Relaxed structures: SnSi3O8

One point defect at a time was put into SnSi3O8: O vacancy (next to 3 Si); O vacancy (next to 1 O, 2 Si and 1 Sn). The perfect cell has 24 atoms. Its lattice was held, and the atoms relaxed.

A neutral O vacancy (next to 3 Si) in SnSi3O8 (Cmmm), 24-atom cell, relaxed in PBEsol (GPAW):
{"group": "Imm2", "cell": {"a": 6.058, "b": 11.359, "c": 6.229}, "sites": [["O", "2a", 0, 0, 0.3048], ["O", "2a", 0, 0, 0.6925], ["O", "2b", 0, 0.5, 0.2966], ["O", "4d", 0, 0.2465, 0.676], ["O", "4d", 0, 0.2521, 0.325], ["O", "8e", 0.202, 0.3894, 0.9901], ["O", "8e", 0.204, 0.1106, 0.0038], ["Si", "2a", 0, 0, 0.0047], ["Si", "2b", 0, 0.5, 0.0199], ["Si", "4d", 0, 0.1199, 0.4982], ["Si", "4d", 0, 0.3853, 0.5067], ["Sn", "4d", 0, 0.2498, 0.9999]]}

A neutral O vacancy (next to 1 O, 2 Si and 1 Sn) in SnSi3O8 (Cmmm), 24-atom cell, relaxed in PBEsol (GPAW):
{"group": "Imm2", "cell": {"a": 6.058, "b": 11.359, "c": 6.229}, "sites": [["O", "2a", 0, 0, 0.3749], ["O", "2b", 0, 0.5, 0.3257], ["O", "2b", 0, 0.5, 0.6796], ["O", "4d", 0, 0.2511, 0.6955], ["O", "4d", 0, 0.2534, 0.3059], ["O", "8e", 0.2013, 0.1327, 0.0088], ["O", "8e", 0.2039, 0.36, 0.0051], ["Si", "4d", 0, 0.1385, 0.4873], ["Si", "4d", 0, 0.2445, 0.0109], ["Si", "4d", 0, 0.3732, 0.5081], ["Sn", "2a", 0, 0, 0.8755], ["Sn", "2b", 0, 0.5, 0.9989]]}
